LaY2Zr (Cmmm)

LaY2Zr was modelled from LaY2Sc (Cmmm) by replacing Sc by Zr.

r2SCAN: meta-GGA DFT (our DFT code), gave the structure
HSE06: hybrid DFT (our DFT code), relaxed for itself
PBEsol: plane-wave DFT (our DFT code), relaxed for itself

Computing times, on virtual CPUs of a shared AMD EPYC server
Method | k-points | One run
r2SCAN (our DFT code) | 6×6×10 | 43 s on 1 CPU
r2SCAN (VASP) | 6×6×10 | not given
PBEsol (our DFT code) | 6×6×10 | 26 s on 1 CPU
r2SCAN+D3(BJ)-ATM (our DFT code) | 6×6×10 | 30 s on 1 CPU
HSE06 (our DFT code) | 5×5×8 | 60 s on 2 CPUs
HSE12s (our DFT code) | 5×5×8 | 57 s on 2 CPUs
One run is the wall time to compute the 4-atom cell from scratch, at fixed geometry with those k-points, plus any analysis of its bands, orbitals and charges, which differs between methods.

A machine-learned potential finds that this structure, once disturbed, distorts and gains at least 7 meV per atom. HSE06 tends to make a metal's bands too wide and its moments too large, so a GGA is often nearer to measurement. The density of states is a broadened average over interpolated bands, and can be 20% or more from the value at the Fermi level itself.

Property | Method and value
Formation energy (eV/atom) | r2SCAN gives 0.144, HSE06 gives 0.176, PBEsol gives 0.116
Volume per atom (Å³) | r2SCAN gives 30.38, HSE06 gives 30.70, PBEsol gives 28.53
Bulk modulus (GPa) | HSE06 gives 44, PBEsol gives 48
Density of states at E_F (states/eV per atom) | r2SCAN gives 1.30, HSE06 gives 1.09, PBEsol gives 1.32
Shear modulus (GPa) | HSE06 gives 26, PBEsol gives 28
Debye temperature from elasticity (K) | HSE06 gives 230, PBEsol gives 237

It has no band gap in r2SCAN, and the states at the Fermi level are mainly Zr d and Y d. It has none in HSE06 or HSE12s either.

At 0 K, PBEsol finds no imaginary vibration at the zone centre, though HSE06 finds it unstable, with imaginary vibration at the zone centre (down to 46i cm⁻¹). In r2SCAN it is unstable against its elements.

The crystal is orthorhombic (Cmmm). Its primitive cell in JSON:
{"lattice_angstrom": [[3.4702, -5.0067, 0.0], [3.4702, 5.0067, 0.0], [0.0, 0.0, 3.4975]], "species": ["Zr", "Y", "Y", "La"], "fractional": [[0.5, 0.5, 0.0], [0.0, 0.5, 0.5], [0.5, 0.0, 0.5], [0.0, 0.0, 0.0]]}